Relaxed structures: CaHF

The H and F atoms of CaHF were arranged in different patterns on the sites that they share. All patterns used one cell of 12 atoms with 8 of these sites, and the atoms and the lattice relaxed.

CaHF (F-43m), relaxed in SCAN+rVV10 (VASP):
{"group": "F-43m", "cell": {"a": 5.417}, "sites": [["Ca", "4a", 0, 0, 0], ["F", "4d", 0.25, 0.25, 0.75], ["H", "4c", 0.25, 0.25, 0.25]]}

CaHF (P-43m), relaxed in HSE06 (VASP):
{"group": "P-43m", "cell": {"a": 5.461}, "sites": [["Ca", "4e", 0.2509, 0.2509, 0.2509], ["F", "1b", 0.5, 0.5, 0.5], ["F", "3c", 0, 0.5, 0.5], ["H", "1a", 0, 0, 0], ["H", "3d", 0, 0, 0.5]]}

CaHF (P-43m), relaxed in PBEsol (VASP):
{"group": "P-43m", "cell": {"a": 5.405}, "sites": [["Ca", "4e", 0.251, 0.251, 0.251], ["F", "1b", 0.5, 0.5, 0.5], ["F", "3c", 0, 0.5, 0.5], ["H", "1a", 0, 0, 0], ["H", "3d", 0, 0, 0.5]]}

CaHF (P-43m), relaxed in r2SCAN (VASP):
{"group": "P-43m", "cell": {"a": 5.441}, "sites": [["Ca", "4e", 0.2509, 0.2509, 0.2509], ["F", "1b", 0.5, 0.5, 0.5], ["F", "3c", 0, 0.5, 0.5], ["H", "1a", 0, 0, 0], ["H", "3d", 0, 0, 0.5]]}

CaHF (P-43m), relaxed in SCAN+rVV10 (VASP):
{"group": "P-43m", "cell": {"a": 5.422}, "sites": [["Ca", "4e", 0.2511, 0.2511, 0.2511], ["F", "1b", 0.5, 0.5, 0.5], ["F", "3c", 0, 0.5, 0.5], ["H", "1a", 0, 0, 0], ["H", "3d", 0, 0, 0.5]]}

CaHF (P4222), relaxed in HSE06 (VASP):
{"group": "P4_222", "cell": {"a": 5.456, "c": 5.454}, "sites": [["Ca", "4n", 0.2491, 0.2491, 0.25], ["F", "2a", 0, 0, 0], ["F", "2c", 0, 0.5, 0], ["H", "2b", 0.5, 0.5, 0], ["H", "2d", 0, 0.5, 0.5]]}

CaHF (P4222), relaxed in PBEsol (VASP):
{"group": "P4_222", "cell": {"a": 5.402, "c": 5.401}, "sites": [["Ca", "4n", 0.2491, 0.2491, 0.25], ["F", "2a", 0, 0, 0], ["F", "2c", 0, 0.5, 0], ["H", "2b", 0.5, 0.5, 0], ["H", "2d", 0, 0.5, 0.5]]}

CaHF (P4222), relaxed in r2SCAN (VASP):
{"group": "P4_222", "cell": {"a": 5.438, "c": 5.437}, "sites": [["Ca", "4n", 0.2491, 0.2491, 0.25], ["F", "2a", 0, 0, 0], ["F", "2c", 0, 0.5, 0], ["H", "2b", 0.5, 0.5, 0], ["H", "2d", 0, 0.5, 0.5]]}

CaHF (P4222), relaxed in SCAN+rVV10 (VASP):
{"group": "P4_222", "cell": {"a": 5.42, "c": 5.418}, "sites": [["Ca", "4n", 0.2489, 0.2489, 0.25], ["F", "2a", 0, 0, 0], ["F", "2c", 0, 0.5, 0], ["H", "2b", 0.5, 0.5, 0], ["H", "2d", 0, 0.5, 0.5]]}

CaHF (P4/nmm), relaxed in HSE06 (VASP):
{"group": "P4/nmm", "origin": 2, "cell": {"a": 3.864, "c": 5.452}, "sites": [["Ca", "2c", 0.25, 0.25, 0.2483], ["F", "2a", 0.25, 0.75, 0], ["H", "2b", 0.25, 0.75, 0.5]]}

CaHF (P4/nmm), relaxed in PBEsol (VASP):
{"group": "P4/nmm", "origin": 2, "cell": {"a": 3.828, "c": 5.392}, "sites": [["Ca", "2c", 0.25, 0.25, 0.2482], ["F", "2a", 0.25, 0.75, 0], ["H", "2b", 0.25, 0.75, 0.5]]}

CaHF (P4/nmm), relaxed in SCAN+rVV10 (VASP):
{"group": "P4/nmm", "origin": 2, "cell": {"a": 3.836, "c": 5.417}, "sites": [["Ca", "2c", 0.25, 0.25, 0.248], ["F", "2a", 0.25, 0.75, 0], ["H", "2b", 0.25, 0.75, 0.5]]}
